Relaxed structures: NiS2

In NiS2, every Ni atom was replaced by Mn, Fe, Co or Ru. Each began in the structure of NiS2, and the atoms and the lattice relaxed within its symmetry.

NiS2 (Pa-3), relaxed in AM05 (SIESTA):
{"group": "Pa-3", "cell": {"a": 5.527}, "sites": [["Ni", "4a", 0, 0, 0], ["S", "8c", 0.1104, 0.6104, 0.8896]]}

MnS2 (Pa-3), spin-polarized, relaxed in AM05 (SIESTA):
{"group": "Pa-3", "cell": {"a": 5.445}, "sites": [["Mn", "4a", 0, 0, 0], ["S", "8c", 0.1209, 0.6209, 0.8791]]}

FeS2 (Pa-3), relaxed in AM05 (SIESTA):
{"group": "Pa-3", "cell": {"a": 5.332}, "sites": [["Fe", "4a", 0, 0, 0], ["S", "8c", 0.1191, 0.6191, 0.8809]]}

CoS2 (Pa-3), spin-polarized, relaxed in PBEsol (GPAW):
{"group": "Pa-3", "cell": {"a": 5.404}, "sites": [["Co", "4a", 0, 0, 0], ["S", "8c", 0.1176, 0.6176, 0.8824]]}

CoS2 (Pa-3), spin-polarized, relaxed in AM05 (SIESTA) (doubtful):
{"group": "Pa-3", "cell": {"a": 5.393}, "sites": [["Co", "4a", 0, 0, 0], ["S", "8c", 0.1207, 0.6207, 0.8793]]}

RuS2 (Pa-3), relaxed in AM05 (SIESTA):
{"group": "Pa-3", "cell": {"a": 5.593}, "sites": [["Ru", "4a", 0, 0, 0], ["S", "8c", 0.1139, 0.6139, 0.8861]]}

RuS2 (Pa-3), held on the lattice of NiS2, relaxed in PBEsol (GPAW):
{"group": "Pa-3", "cell": {"a": 5.523}, "sites": [["Ru", "4a", 0, 0, 0], ["S", "8c", 0.1136, 0.6136, 0.8864]]}

RuS2 (Pa-3), held on the lattice of NiS2, relaxed in AM05 (SIESTA):
{"group": "Pa-3", "cell": {"a": 5.527}, "sites": [["Ru", "4a", 0, 0, 0], ["S", "8c", 0.1138, 0.6138, 0.8862]]}
